Trigonal InAg2Sb from first principles

InAg2Sb was modelled from InAu2Sb (R-3m) by replacing Au by Ag.

How was it computed?
The geometry is from r2SCAN (our DFT code, 500 eV cutoff) under symmetry constraints. Values from the hybrid HSE06 (our DFT code) and PBEsol (our DFT code) follow a separate relaxation.

Computing times, on virtual CPUs of a shared AMD EPYC server
Method | k-points | One run
r2SCAN (our DFT code) | 11×11×11 | 52 s on 1 CPU
r2SCAN (VASP) | 11×11×11 | not given
PBEsol (our DFT code) | 11×11×11 | 35 s on 1 CPU
MS0 (VASP) | 11×11×11 | not given
r2SCAN+rVV10 (VASP) | 11×11×11 | not given
HSE06 (our DFT code) | 9×9×9 | 34 s on 8 CPUs
RPA@r2SCAN (VASP) | n/a | not given
One run is the wall time to compute the 4-atom cell from scratch, at fixed geometry with those k-points, plus any analysis of its bands, orbitals and charges, which differs between methods. The RPA's time for a cell covers about twenty starts of its program, on the primitive cell and several k-meshes, which count as one run.

The cell's proportions changed by 49% as it relaxed. A machine-learned potential finds that this structure, once disturbed, distorts and gains at least 63 meV per atom. The Fermi velocity is from interpolated bands, which at times puts it 10 to 20% too low. HSE06 tends to make a metal's bands too wide and its moments too large, so a GGA is often nearer to measurement. The density of states is a broadened average over interpolated bands, and can be 20% or more from the value at the Fermi level itself.

Where are the atoms?
data_InAg2Sb
_symmetry_space_group_name_H-M 'R-3m'
_symmetry_Int_Tables_number 166
_cell_length_a 4.678
_cell_length_b 4.678
_cell_length_c 14.183
_cell_angle_alpha 90
_cell_angle_beta 90
_cell_angle_gamma 120
loop_
_atom_site_label
_atom_site_fract_x
_atom_site_fract_y
_atom_site_fract_z
In1 0 0 0
Sb1 0 0 0.5
Ag1 0 0 0.2652

What does the calculation predict?
Formation energy (eV/atom): r2SCAN gives 0.131, HSE06 gives 0.089, PBEsol gives 0.101
Volume per atom (Å³): r2SCAN gives 22.40, HSE06 gives 22.44, PBEsol gives 21.40
Density of states at E_F (states/eV per atom): r2SCAN gives 0.35, HSE06 gives 0.29, PBEsol gives 0.36
Highest phonon at Γ (cm⁻¹): r2SCAN gives 128, HSE06 gives 114, PBEsol gives 133
Mean Fermi velocity (10⁵ m/s): r2SCAN gives 8.8, HSE06 gives 8.9, PBEsol gives 8.3

It has no band gap in r2SCAN. It has none in HSE06 either.

What is known of its stability?
At 0 K, r2SCAN finds no imaginary vibration at the zone centre, though PBEsol finds almost no stiffness against one strain. In r2SCAN it is unstable against its elements. The RPA's numerical error is about 5 meV per atom in a crystal with a clear gap and 15 in one without, or at times three times that, so it doesn't resolve smaller differences. In RPA@r2SCAN (VASP), at the r2SCAN geometry, this crystal's formation energy from the elements is 0.119 eV/atom.